Computed properties of AgCuSn (Imm2)

This crystal was derived from AgInSn (Cm; itself made from In by substitution) by replacing In by Cu.

Method
Our DFT code relaxed the cell in PBEsol, with our DFT code's soft PAW datasets, plane waves to 420 eV, Gaussian smearing of 0.1 eV. A copy was also relaxed with the machine-learned potential PET-OMat-S.

Computing times, on virtual CPUs of a shared AMD EPYC server
Method | k-points | One run
PBEsol (our DFT code) | 10×10×13 | 81 s on 1 CPU
OFR2 (VASP) | 10×10×13 | not given
HSE06 (our DFT code) | 8×8×11 | 80 s on 4 CPUs
PET-OMat-S | n/a | under 1 s on 1 CPU
One run is the wall time to compute the 3-atom cell from scratch, at fixed geometry with those k-points, plus any analysis of its bands, orbitals and charges, which differs between methods.

The cell's proportions changed by 38% as it relaxed. The plasma energy is the unscreened one, from the bands' slopes on the Fermi surface, which was sampled on a fine grid of its own, and not on the k-mesh. It is not the plasmon's energy, which is shifted by transitions between bands. Among metals that have been measured, Drude fits to optical data mostly come within 10% of such values for simple and noble metals. They are up to about 40% lower for transition metals and their compounds, and lower still for strongly correlated ones. The mean over directions is a root mean square. The product ρλ of resistivity and mean free path follows from the Fermi surface alone, which was sampled on a fine grid of its own, and not on the k-mesh. It assumes one mean free path λ for all electrons, and gives neither ρ nor λ by itself. The smaller it is, the less resistivity a thin film's or wire's surfaces add. As a guide to real films it is rough: among metals that have been measured, fits to resistivity against thickness match it for some, and are larger for most, at times tenfold. The mean over directions is a harmonic one.

Properties
Property | PBEsol | PET-OMat-S
Formation energy (eV/atom) | 0.073 | 0.082
Volume per atom (Å³) | 17.26 | 18.19
Drude plasma energy (mean over directions), in eV | 7.66 | n/a
Resistivity times mean free path, ρλ (mean over directions), in 10⁻¹⁶ Ω m² | 10.0 | n/a

It has no band gap in PBEsol. It has none in HSE06 either. r2SCAN in our DFT code has no result, as it relaxes the parent to another structure.

Stability
At 0 K, PBEsol finds no imaginary vibration at the zone centre, though PET-OMat-S finds it unstable, with imaginary vibration in a supercell of 48 atoms (down to 31i cm⁻¹). In PBEsol it is unstable against its elements.

Structure
The crystal is orthorhombic (Imm2). Its primitive cell in JSON:
{"lattice_angstrom": [[4.4678, -1.8697, -0.3399], [4.4678, 1.8697, -0.3399], [-0.9976, 0.0, 3.1745]], "species": ["Ag", "Cu", "Sn"], "fractional": [[0.6715, 0.6715, 0.6715], [0.3303, 0.3303, 0.3303], [0.9981, 0.9981, 0.9981]]}